Relaxed structures: CuSnO2

Sheets with different numbers of (001) layers were taken from layered CuSnO2, stacked as in the bulk. Indices refer to the conventional cell of the ordered crystal (P4mm). Each sheet stands free in vacuum, and its atoms and in-plane lattice relaxed.

A sheet of CuSnO2 (P4mm), 1 layer, relaxed in rev-vdW-DF2 (VASP):
4
Lattice="3.8118 0 0 0 3.8118 0 0 0 14.5673" pbc="T T F"
Cu 0 0 6.5
O 1.906 0 6.863
O 0 1.906 6.863
Sn 1.906 1.906 8.058

A sheet of CuSnO2 (P4mm), 2 layers, relaxed in rev-vdW-DF2 (VASP):
8
Lattice="3.8143 0 0 0 3.8143 0 0 0 18.966" pbc="T T F"
Cu 0 0 6.452
O 1.907 0 6.811
O 0 1.907 6.811
Sn 1.907 1.907 8.015
Cu 0 0 10.937
O 1.907 0 11.314
O 0 1.907 11.314
Sn 1.907 1.907 12.508

A sheet of CuSnO2 (P4mm), 2 layers, relaxed in vdW-DF-cx (SIESTA):
8
Lattice="3.8252 0 0 0 3.8252 0 0 0 18.966" pbc="T T F"
Cu 0 0 6.61
O 1.913 0 6.975
O 0 1.913 6.975
Sn 1.913 1.913 8.212
Cu 0 0 10.745
O 1.913 0 11.141
O 0 1.913 11.141
Sn 1.913 1.913 12.363

A sheet of CuSnO2 (P4mm), 3 layers, relaxed in rev-vdW-DF2 (VASP):
12
Lattice="3.8162 0 0 0 3.8162 0 0 0 23.3648" pbc="T T F"
Cu 0 0 6.424
O 1.908 0 6.782
O 0 1.908 6.782
Sn 1.908 1.908 7.988
Cu 0 0 10.902
O 1.908 0 11.266
O 0 1.908 11.266
Sn 1.908 1.908 12.473
Cu 0 0 15.359
O 1.908 0 15.734
O 0 1.908 15.734
Sn 1.908 1.908 16.928
